Crystal record: CoPdSn2 (P-3m1)

This crystal was modelled from CoCuSn2 (P-3m1; itself made from SnCu by substitution) by replacing Cu by Pd.

Structure relaxed by r2SCAN in the program VASP. Relaxed separately: PBEsol (VASP) and the machine-learned potential PET-OMat-S.

Computing times, on virtual CPUs of a shared Intel Xeon server
Method | k-points | One run
r2SCAN (VASP) | 12×12×8 | not given
r2SCAN (GPAW) | 12×12×8 | 4.4 min on 8 CPUs
PBEsol (VASP) | 12×12×8 | not given
rSCAN (GPAW) | 12×12×8 | 9.1 min on 8 CPUs
PET-OMat-S | n/a | under 1 s on 1 CPU
One run is the wall time to compute the 4-atom cell from scratch, at fixed geometry with those k-points, plus any analysis of its bands, orbitals and charges, which differs between methods.

The properties listed below are for a state with no moment on Co. The Fermi velocity is from interpolated bands, which at times puts it 10 to 20% too low. The density of states is a broadened average over interpolated bands, and can be 20% or more from the value at the Fermi level itself.

Property | Method and value
Formation energy (eV/atom) | r2SCAN gives −0.178, PBEsol gives −0.314, PET-OMat-S gives −0.276
Volume per atom (Å³) | r2SCAN gives 18.38, PBEsol gives 18.02, PET-OMat-S gives 18.88
Bulk modulus (GPa) | PET-OMat-S gives 109
Density of states at E_F (states/eV per atom) | r2SCAN gives 0.54, PBEsol gives 0.57
Shear modulus (GPa) | PET-OMat-S gives 42
Debye temperature from elasticity (K) | PET-OMat-S gives 274
Highest phonon at Γ (cm⁻¹) | PBEsol gives 234, PET-OMat-S gives 218
Mean Fermi velocity (10⁵ m/s) | r2SCAN gives 6.7, PBEsol gives 6.2

It has no band gap in r2SCAN. Local-orbital vdW-DF in the program SIESTA disagrees on the volume per atom, giving 20.21 Å³.

At 0 K, PBEsol finds no imaginary vibration at the zone centre.

data_CoPdSn2
_symmetry_space_group_name_H-M 'P-3m1'
_symmetry_Int_Tables_number 164
_cell_length_a 3.959
_cell_length_b 3.959
_cell_length_c 5.416
_cell_angle_alpha 90
_cell_angle_beta 90
_cell_angle_gamma 120
loop_
_atom_site_label
_atom_site_fract_x
_atom_site_fract_y
_atom_site_fract_z
Co1 0 0 0
Pd1 0 0 0.5
Sn1 0.3333 0.6667 0.2228